Trigonal Lu2Bi2AsCl from first principles

Lu2Bi2AsCl was built from Y2Bi2PCl (P3m1; itself made from Bi2Se by substitution) by replacing P by As, then replacing Y by Lu.

VASP relaxed the cell in PBE+D3(BJ), with PBE PAW potentials (Cl, As, Lu, Bi_d), a 500 eV cutoff, Gaussian smearing of 0.1 eV. A copy was also relaxed with r2SCAN+D3(BJ) (our DFT code).

Computing times, on virtual CPUs of a shared Intel Xeon (Granite Rapids) server
Method | k-points | One run
PBE+D3(BJ) (VASP) | 9×9×1 | not given
r2SCAN+D3(BJ) (our DFT code) | 9×9×1 | 1.7 min on 1 CPU
One run is the wall time to compute the 12-atom cell from scratch, at fixed geometry with those k-points, plus any analysis of its bands, orbitals and charges, which differs between methods.

A machine-learned potential finds that this structure, once disturbed, distorts and gains at least 50 meV per atom. The density of states is a broadened average over interpolated bands, and can be 20% or more from the value at the Fermi level itself.

Property | Method and value
Formation energy (eV/atom) | PBE+D3(BJ) gives −0.646, r2SCAN+D3(BJ) gives −0.749
Volume per atom (Å³) | PBE+D3(BJ) gives 27.40, r2SCAN+D3(BJ) gives 28.29
Density of states within 0.4 eV of E_F (states/eV per atom) | PBE+D3(BJ) gives 0.66, r2SCAN+D3(BJ) gives 0.59

It has no band gap in PBE+D3(BJ), and the states at the Fermi level are mainly Lu d and Bi p.

The crystal is trigonal (P3m1). Its primitive cell in extended XYZ format, in Å:
12
Lattice="3.784 0 0 -1.892 3.277 0 0 0 26.5163" pbc="T T T"
As 0 2.185 20.562
As 0 0 10.048
Cl 1.892 1.092 6.252
Cl 0 0 17.322
Lu 1.892 1.092 11.847
Lu 1.892 1.092 18.962
Lu 1.892 1.092 25.01
Lu 0 0 22.323
Bi 0 2.185 14.1
Bi 0 2.185 8.243
Bi 0 2.185 1.001
Bi 0 0 3.428